Relaxed structures: MgZn4Se4Te

In MgZn4Se4Te, every Mg atom was replaced by Be or Cd. Each began in the structure of MgZn4Se4Te, and the atoms and the lattice relaxed within its symmetry.

MgZn4Se4Te (Cm), relaxed in r2SCANh+SOC (our DFT code):
{"group": "Cm", "cell": {"a": 13.644, "b": 4.109, "c": 10.07, "beta": 119.71}, "sites": [["Mg", "2a", 0.1971, 0, 0.7965], ["Se", "2a", 0.0984, 0.5, 0.1446], ["Se", "2a", 0.201, 0, 0.5432], ["Se", "2a", 0.3027, 0.5, 0.9521], ["Se", "2a", 0.4953, 0.5, 0.7571], ["Te", "2a", 0.4034, 0, 0.3541], ["Zn", "2a", 0.1099, 0.5, 0.396], ["Zn", "2a", 0.2927, 0.5, 0.1887], ["Zn", "2a", 0.4002, 0, 0.6133], ["Zn", "2a", 0.4993, 0.5, 0.0045]]}

MgZn4Se4Te (Cm), relaxed in LDA (CP2K):
{"group": "Cm", "cell": {"a": 13.483, "b": 4.063, "c": 9.953, "beta": 119.75}, "sites": [["Mg", "2a", 0.1969, 0, 0.7956], ["Se", "2a", 0.0985, 0.5, 0.1443], ["Se", "2a", 0.2006, 0, 0.5401], ["Se", "2a", 0.3044, 0.5, 0.955], ["Se", "2a", 0.4935, 0.5, 0.7568], ["Te", "2a", 0.4035, 0, 0.3546], ["Zn", "2a", 0.0003, 0, 0.0054], ["Zn", "2a", 0.1092, 0.5, 0.3949], ["Zn", "2a", 0.2926, 0.5, 0.19], ["Zn", "2a", 0.4003, 0, 0.6132]]}

BeZn4Se4Te (Cm), relaxed in PBEsol (our DFT code):
{"group": "Cm", "cell": {"a": 13.131, "b": 3.975, "c": 9.73, "beta": 119.23}, "sites": [["Be", "2a", 0.1986, 0, 0.7957], ["Se", "2a", 0.0169, 0, 0.763], ["Se", "2a", 0.0935, 0.5, 0.1498], ["Se", "2a", 0.2079, 0, 0.5722], ["Se", "2a", 0.2847, 0.5, 0.9198], ["Te", "2a", 0.3973, 0, 0.3467], ["Zn", "2a", 0.1137, 0.5, 0.4133], ["Zn", "2a", 0.2851, 0.5, 0.1699], ["Zn", "2a", 0.4087, 0, 0.6204], ["Zn", "2a", 0.4936, 0.5, 0.9991]]}

BeZn4Se4Te (Cm), relaxed in HSE06 (our DFT code):
{"group": "Cm", "cell": {"a": 13.268, "b": 4.012, "c": 9.838, "beta": 119.13}, "sites": [["Be", "2a", 0.1983, 0, 0.7951], ["Se", "2a", 0.0177, 0, 0.7629], ["Se", "2a", 0.0934, 0.5, 0.1498], ["Se", "2a", 0.2081, 0, 0.5733], ["Se", "2a", 0.2843, 0.5, 0.9195], ["Te", "2a", 0.3972, 0, 0.3466], ["Zn", "2a", 0.1135, 0.5, 0.4137], ["Zn", "2a", 0.285, 0.5, 0.1697], ["Zn", "2a", 0.409, 0, 0.6205], ["Zn", "2a", 0.4935, 0.5, 0.9988]]}

BeZn4Se4Te (Cm), relaxed in r2SCANh+SOC (our DFT code):
{"group": "Cm", "cell": {"a": 13.212, "b": 3.996, "c": 9.791, "beta": 119.2}, "sites": [["Be", "2a", 0.1983, 0, 0.7951], ["Se", "2a", 0.0168, 0, 0.7629], ["Se", "2a", 0.0935, 0.5, 0.1496], ["Se", "2a", 0.2079, 0, 0.572], ["Se", "2a", 0.2851, 0.5, 0.9208], ["Te", "2a", 0.3974, 0, 0.3469], ["Zn", "2a", 0.1135, 0.5, 0.413], ["Zn", "2a", 0.2852, 0.5, 0.1703], ["Zn", "2a", 0.4087, 0, 0.6204], ["Zn", "2a", 0.4936, 0.5, 0.9991]]}

CdZn4Se4Te (Cm), relaxed in HSE06 (our DFT code):
{"group": "Cm", "cell": {"a": 13.798, "b": 4.151, "c": 10.19, "beta": 119.62}, "sites": [["Cd", "2a", 0.3045, 0.5, 0.2055], ["Se", "2a", 0.0097, 0, 0.2446], ["Se", "2a", 0.1926, 0, 0.0397], ["Se", "2a", 0.3003, 0.5, 0.4633], ["Se", "2a", 0.4003, 0, 0.8561], ["Te", "2a", 0.0955, 0.5, 0.6441], ["Zn", "2a", 0.1012, 0.5, 0.3881], ["Zn", "2a", 0.2056, 0, 0.8071], ["Zn", "2a", 0.3914, 0, 0.6072], ["Zn", "2a", 0.499, 0.5, 0.9944]]}

CdZn4Se4Te (Cm), relaxed in r2SCANh+SOC (our DFT code):
{"group": "Cm", "cell": {"a": 13.723, "b": 4.125, "c": 10.135, "beta": 119.63}, "sites": [["Cd", "2a", 0.1951, 0, 0.7938], ["Se", "2a", 0.0998, 0.5, 0.1437], ["Se", "2a", 0.1997, 0, 0.5359], ["Se", "2a", 0.3079, 0.5, 0.9611], ["Se", "2a", 0.4897, 0.5, 0.7557], ["Te", "2a", 0.4048, 0, 0.3563], ["Zn", "2a", 0.0011, 0, 0.006], ["Zn", "2a", 0.1086, 0.5, 0.3923], ["Zn", "2a", 0.2945, 0.5, 0.1931], ["Zn", "2a", 0.3989, 0, 0.6121]]}

CdZn4Se4Te (Cm), relaxed in LDA (CP2K):
{"group": "Cm", "cell": {"a": 13.533, "b": 4.072, "c": 9.994, "beta": 119.64}, "sites": [["Cd", "2a", 0.305, 0.5, 0.2064], ["Se", "2a", 0.0104, 0, 0.2443], ["Se", "2a", 0.1919, 0, 0.0387], ["Se", "2a", 0.3004, 0.5, 0.4646], ["Se", "2a", 0.4004, 0, 0.8564], ["Te", "2a", 0.0953, 0.5, 0.6437], ["Zn", "2a", 0.1007, 0.5, 0.3877], ["Zn", "2a", 0.2058, 0, 0.8069], ["Zn", "2a", 0.3915, 0, 0.6076], ["Zn", "2a", 0.4985, 0.5, 0.9937]]}

CdZn4Se4Te (Cm), held on the lattice of MgZn4Se4Te, relaxed in r2SCAN (our DFT code):
{"group": "Cm", "cell": {"a": 13.65, "b": 4.113, "c": 10.074, "beta": 119.74}, "sites": [["Cd", "2a", 0.3052, 0.5, 0.2066], ["Se", "2a", 0.0107, 0, 0.2443], ["Se", "2a", 0.192, 0, 0.0386], ["Se", "2a", 0.3005, 0.5, 0.465], ["Se", "2a", 0.4002, 0, 0.8567], ["Te", "2a", 0.095, 0.5, 0.6434], ["Zn", "2a", 0.1009, 0.5, 0.3876], ["Zn", "2a", 0.2053, 0, 0.8064], ["Zn", "2a", 0.3914, 0, 0.608], ["Zn", "2a", 0.4987, 0.5, 0.9934]]}

CdZn4Se4Te (Cm), held on the lattice of MgZn4Se4Te, relaxed in PBEsol (our DFT code):
{"group": "Cm", "cell": {"a": 13.579, "b": 4.089, "c": 10.022, "beta": 119.74}, "sites": [["Cd", "2a", 0.3051, 0.5, 0.2065], ["Se", "2a", 0.0103, 0, 0.2443], ["Se", "2a", 0.1922, 0, 0.039], ["Se", "2a", 0.3005, 0.5, 0.4645], ["Se", "2a", 0.4003, 0, 0.8565], ["Te", "2a", 0.0951, 0.5, 0.6435], ["Zn", "2a", 0.1008, 0.5, 0.3877], ["Zn", "2a", 0.2055, 0, 0.8067], ["Zn", "2a", 0.3914, 0, 0.6077], ["Zn", "2a", 0.4987, 0.5, 0.9936]]}

CdZn4Se4Te (Cm), held on the lattice of MgZn4Se4Te, relaxed in HSE06 (our DFT code):
{"group": "Cm", "cell": {"a": 13.716, "b": 4.132, "c": 10.124, "beta": 119.7}, "sites": [["Cd", "2a", 0.1952, 0, 0.7941], ["Se", "2a", 0.0996, 0.5, 0.1437], ["Se", "2a", 0.1996, 0, 0.5364], ["Se", "2a", 0.3074, 0.5, 0.9602], ["Se", "2a", 0.4902, 0.5, 0.7555], ["Te", "2a", 0.4047, 0, 0.3562], ["Zn", "2a", 0.0011, 0, 0.006], ["Zn", "2a", 0.1087, 0.5, 0.3928], ["Zn", "2a", 0.2944, 0.5, 0.193], ["Zn", "2a", 0.3991, 0, 0.6122]]}

CdZn4Se4Te (Cm), held on the lattice of MgZn4Se4Te, relaxed in r2SCANh+SOC (our DFT code):
{"group": "Cm", "cell": {"a": 13.644, "b": 4.109, "c": 10.07, "beta": 119.71}, "sites": [["Cd", "2a", 0.3052, 0.5, 0.2066], ["Se", "2a", 0.0104, 0, 0.2442], ["Se", "2a", 0.1922, 0, 0.0391], ["Se", "2a", 0.3004, 0.5, 0.4645], ["Se", "2a", 0.4003, 0, 0.8566], ["Te", "2a", 0.0951, 0.5, 0.6435], ["Zn", "2a", 0.1008, 0.5, 0.3876], ["Zn", "2a", 0.2055, 0, 0.8068], ["Zn", "2a", 0.3913, 0, 0.6077], ["Zn", "2a", 0.4988, 0.5, 0.9936]]}
